Tetragonal Gd2AuBi4 from first principles

The starting structure is that of Dy2NiSb4 (P-4m2), with Dy replaced by Gd and Ni replaced by Au and Sb replaced by Bi.

VASP relaxed the cell in PBEsol, with PBE PAW potentials (Gd, Au, Bi_d), a 500 eV cutoff, Gaussian smearing of 0.1 eV. A copy was also relaxed with the machine-learned potential SevenNet-0.

Computing times, on virtual CPUs of a shared server
Method | k-points | One run
PBEsol (VASP) | 8×8×4 | 9.5 min on 16 CPUs
SevenNet-0 | n/a | under 1 s on 1 CPU
One run is the wall time to compute the 7-atom cell from scratch, at fixed geometry with those k-points, plus any analysis of its bands, orbitals and charges, which differs between methods.

The density of states is a broadened average over interpolated bands, and can be 20% or more from the value at the Fermi level itself. PBEsol: Without U the 4f levels lie too near the Fermi level. The spins were started parallel, and another order may lie lower.

Property | PBEsol | SevenNet-0
Formation energy (eV/atom) | −0.620 | −0.608
Spin moment per atom (μB) | 1.97 | n/a
Volume per atom (Å³) | 28.04 | 29.28
Density of states at E_F (states/eV per atom) | 0.61 | n/a

It has no band gap in PBEsol, and the states at the Fermi level are mainly Bi p and Gd f.

At 0 K, SevenNet-0 finds a vibration that is very soft or unstable.

The crystal is tetragonal (P-4m2). Its primitive cell in POSCAR format:
Gd2AuBi4
1.0
4.5659 0 0
0 4.5659 0
0 0 9.4142
Gd Au Bi
2 1 4
Direct
0.5 0 0.2274
0 0.5 0.7726
0.5 0.5 0
0.5 0.5 0.5
0 0 0.5
0.5 0 0.8244
0 0.5 0.1756